Computed properties of PbSi5N8 (I-4)

This crystal was built from GeSi5N8 (I-4; itself made from Si3N4 by substitution) by replacing Ge by Hf, then replacing Hf by Pb.

How was it computed?
The geometry is from PBEsol (Quantum ESPRESSO, 45 Ry cutoff) under symmetry constraints. Single-point runs followed with the hybrid HSE06@PBE (GPAW). Values from the machine-learned potential PET-OMat-S follow a separate relaxation.

Computing times, on virtual CPUs of a shared server
Method | k-points | One run
PBEsol (Quantum ESPRESSO) | 5×5×5 | 3.6 min on 1 CPU
r2SCAN (VASP) | 5×5×5 | not given
HSE06@PBE (GPAW) | 3×3×3 | not given
PET-OMat-S | n/a | under 1 s on 1 CPU
One run is the wall time to compute the 14-atom cell from scratch, at fixed geometry with those k-points, plus any analysis of its bands, orbitals and charges, which differs between methods.

Spin-orbit coupling is left out of the properties listed below, though the crystal holds Pb.

What does the calculation predict?
Property | Method and value
Band gap (eV) | PBEsol gives 2.08, HSE06@PBE gives 3.51
Formation energy (eV/atom) | PBEsol gives −0.708, PET-OMat-S gives −0.606
Volume per atom (Å³) | PBEsol gives 10.70, PET-OMat-S gives 10.93
Bulk modulus (GPa) | PET-OMat-S gives 213

In PBEsol the gap is indirect; the valence edge is mainly N p; the conduction edge is mainly Pb s, N p and N s.

What is known of its stability?
At 0 K, PET-OMat-S finds no imaginary vibration at the zone centre.

Where are the atoms?
The crystal is tetragonal (I-4). Its primitive cell in POSCAR format:
PbSi5N8
1.0
-3.3215 -3.3215 3.3931
3.3215 3.3215 3.3931
-3.3215 3.3215 -3.3931
N Si Pb
8 5 1
Direct
0.1141 0.9308 0.7414
0.6274 0.8859 0.8167
0.0692 0.8107 0.1833
0.6836 0.3834 0.2095
0.5259 0.3164 0.6998
0.1893 0.3726 0.2586
0.1739 0.4741 0.7905
0.6166 0.8261 0.3002
0.381 0.5186 0.6396
0.4814 0.121 0.8624
0.2586 0.619 0.1376
0 0 0
0.879 0.7414 0.3604
0.75 0.25 0.5